Relaxed structures: Ta2MoSi2

In Ta2MoSi2, every Ta atom was replaced by V or W. Each began in the structure of Ta2MoSi2, and the atoms and the lattice relaxed within its symmetry.

Ta2MoSi2 (P4/mbm), relaxed in PBEsol (our DFT code):
{"group": "P4/mbm", "cell": {"a": 6.528, "c": 3.523}, "sites": [["Mo", "2b", 0, 0, 0.5], ["Si", "4h", 0.1308, 0.3691, 0.5], ["Ta", "4g", 0.1686, 0.6686, 0]]}

Ta2MoSi2 (P4/mbm), relaxed in BEEF-vdW (VASP):
{"group": "P4/mbm", "cell": {"a": 6.579, "c": 3.56}, "sites": [["Mo", "2b", 0, 0, 0.5], ["Si", "4h", 0.1304, 0.3696, 0.5], ["Ta", "4g", 0.1687, 0.6687, 0]]}

Ta2MoSi2 (P4/mbm), relaxed in LDA (GPAW):
{"group": "P4/mbm", "cell": {"a": 6.492, "c": 3.498}, "sites": [["Mo", "2b", 0, 0, 0.5], ["Si", "4h", 0.1308, 0.3692, 0.5], ["Ta", "4g", 0.1688, 0.6688, 0]]}

Ta2MoSi2 (P4/mbm), relaxed in r2SCAN+SOC (our DFT code):
{"group": "P4/mbm", "cell": {"a": 6.544, "c": 3.543}, "sites": [["Mo", "2b", 0, 0, 0.5], ["Si", "4h", 0.1304, 0.3696, 0.5], ["Ta", "4g", 0.1688, 0.6688, 0]]}

Ta2MoSi2 (P4/mbm), relaxed in HSE06 (our DFT code):
{"group": "P4/mbm", "cell": {"a": 6.523, "c": 3.55}, "sites": [["Mo", "2b", 0, 0, 0.5], ["Si", "4h", 0.1311, 0.3689, 0.5], ["Ta", "4g", 0.1686, 0.6686, 0]]}

V2MoSi2 (P4/mbm), relaxed in PBEsol (our DFT code):
{"group": "P4/mbm", "cell": {"a": 6.426, "c": 3.204}, "sites": [["Mo", "2b", 0, 0, 0.5], ["Si", "4h", 0.1308, 0.3692, 0.5], ["V", "4g", 0.1672, 0.6672, 0]]}

V2MoSi2 (P4/mbm), relaxed in BEEF-vdW (VASP):
{"group": "P4/mbm", "cell": {"a": 6.476, "c": 3.242}, "sites": [["Mo", "2b", 0, 0, 0.5], ["Si", "4h", 0.1302, 0.3698, 0.5], ["V", "4g", 0.1677, 0.6677, 0]]}

V2MoSi2 (P4/mbm), relaxed in HSE06 (our DFT code):
{"group": "P4/mbm", "cell": {"a": 6.404, "c": 3.219}, "sites": [["Mo", "2b", 0, 0, 0.5], ["Si", "4h", 0.1305, 0.3695, 0.5], ["V", "4g", 0.1688, 0.6688, 0]]}

W2MoSi2 (P4/mbm), unstable to distortion according to a learned potential, relaxed in PBEsol (our DFT code):
{"group": "P4/mbm", "cell": {"a": 6.551, "c": 3.301}, "sites": [["Mo", "2b", 0, 0, 0.5], ["Si", "4h", 0.1341, 0.3659, 0.5], ["W", "4g", 0.1607, 0.6607, 0]]}

W2MoSi2 (P4/mbm), unstable to distortion according to a learned potential, relaxed in BEEF-vdW (VASP):
{"group": "P4/mbm", "cell": {"a": 6.6, "c": 3.338}, "sites": [["Mo", "2b", 0, 0, 0.5], ["Si", "4h", 0.1336, 0.3664, 0.5], ["W", "4g", 0.1608, 0.6608, 0]]}

W2MoSi2 (P4/mbm), unstable to distortion according to a learned potential, relaxed in LDA (GPAW):
{"group": "P4/mbm", "cell": {"a": 6.516, "c": 3.278}, "sites": [["Mo", "2b", 0, 0, 0.5], ["Si", "4h", 0.1342, 0.3658, 0.5], ["W", "4g", 0.1607, 0.6607, 0]]}

W2MoSi2 (P4/mbm), unstable to distortion according to a learned potential, relaxed in r2SCAN+SOC (our DFT code):
{"group": "P4/mbm", "cell": {"a": 6.548, "c": 3.329}, "sites": [["Mo", "2b", 0, 0, 0.5], ["Si", "4h", 0.1334, 0.3666, 0.5], ["W", "4g", 0.1613, 0.6613, 0]]}

W2MoSi2 (P4/mbm), unstable to distortion according to a learned potential, relaxed in HSE06 (our DFT code):
{"group": "P4/mbm", "cell": {"a": 6.52, "c": 3.33}, "sites": [["Mo", "2b", 0, 0, 0.5], ["Si", "4h", 0.1339, 0.3661, 0.5], ["W", "4g", 0.1613, 0.6613, 0]]}

V2MoSi2 (P4/mbm), held on the lattice of Ta2MoSi2, relaxed in r2SCAN (our DFT code):
{"group": "P4/mbm", "cell": {"a": 6.548, "c": 3.54}, "sites": [["Mo", "2b", 0, 0, 0.5], ["Si", "4h", 0.1324, 0.3676, 0.5], ["V", "4g", 0.1658, 0.6658, 0]]}

V2MoSi2 (P4/mbm), held on the lattice of Ta2MoSi2, relaxed in PBEsol (our DFT code):
{"group": "P4/mbm", "cell": {"a": 6.528, "c": 3.523}, "sites": [["Mo", "2b", 0, 0, 0.5], ["Si", "4h", 0.1332, 0.3668, 0.5], ["V", "4g", 0.1652, 0.6652, 0]]}

V2MoSi2 (P4/mbm), held on the lattice of Ta2MoSi2, relaxed in BEEF-vdW (VASP):
{"group": "P4/mbm", "cell": {"a": 6.579, "c": 3.56}, "sites": [["Mo", "2b", 0, 0, 0.5], ["Si", "4h", 0.1324, 0.3676, 0.5], ["V", "4g", 0.1658, 0.6658, 0]]}

V2MoSi2 (P4/mbm), held on the lattice of Ta2MoSi2, relaxed in HSE06 (our DFT code):
{"group": "P4/mbm", "cell": {"a": 6.523, "c": 3.55}, "sites": [["Mo", "2b", 0, 0, 0.5], ["Si", "4h", 0.1328, 0.3672, 0.5], ["V", "4g", 0.1676, 0.6676, 0]]}
